Relaxed structures: V2O3

Films of V2O3 with (10-11) faces were cut to different thicknesses. Each has the bulk's composition, and bare surfaces. The in-plane lattice was held at the bulk's, and all atoms relaxed.

V2O3 (R-3c), spin-polarized, relaxed in r2SCAN+D3(BJ):
{"group": "R-3c", "cell": {"a": 4.957, "c": 13.971}, "sites": [["O", "18e", 0, 0.3121, 0.75], ["V", "12c", 0, 0, 0.1527]]}

The (10-11) surface of V2O3 (R-3c), 4.0 Å film, spin-polarized, relaxed in r2SCAN+D3(BJ):
10
Lattice="4.9571 0 0 -2.4786 4.8709 0 0 0 16.3694" pbc="T T F"
O 1.346 1.506 6.21
O -1.292 3.578 7.149
V 0.044 2.282 7.173
V 2.045 0.393 7.425
O 3.868 0.824 7.722
O 1.089 2.909 8.647
V 2.912 3.34 8.944
O 1.292 0.155 9.22
V -0.044 1.451 9.197
O 3.611 2.227 10.159

The (10-11) surface of V2O3 (R-3c), 6.0 Å film, spin-polarized, relaxed in r2SCAN+D3(BJ):
15
Lattice="4.9571 0 0 -2.4786 4.8709 0 0 0 18.3547" pbc="T T F"
O 1.46 1.592 6.172
V -0.008 2.295 6.97
O -1.185 3.741 6.982
V 2.246 0.476 7.35
O 4.101 0.832 7.844
O 0.899 2.883 8.467
V 2.508 3.948 8.614
O 1.513 0.364 9.177
V 0.03 1.651 9.741
O 3.377 2.716 9.887
O 1.623 4.768 10.511
V 2.246 0.252 11.004
O 1.294 1.858 11.373
V 2.471 3.304 11.384
O -1.018 4.007 12.183

The (10-11) surface of V2O3 (R-3c), 7.9 Å film, spin-polarized, relaxed in r2SCAN+D3(BJ) (doubtful):
20
Lattice="4.9571 0 0 -2.4786 4.8709 0 0 0 20.3399" pbc="T T F"
O 1.394 1.608 6.09
V -0.075 2.323 6.912
O -1.279 3.753 6.979
V 2.179 0.488 7.245
O 4.034 0.879 7.804
O 0.855 2.933 8.412
V 2.442 3.982 8.668
O 1.481 0.419 9.079
V -0.013 1.7 9.666
O 3.268 2.638 9.938
O 1.689 4.828 10.402
V 2.492 0.895 10.673
O 0.997 2.176 11.261
V 2.515 3.484 11.672
O -0.855 4.533 11.928
O 3.401 1.716 12.536
V 0.3 2.107 13.095
V 2.553 0.272 13.428
O 1.279 3.713 13.361
O 1.084 0.987 14.25
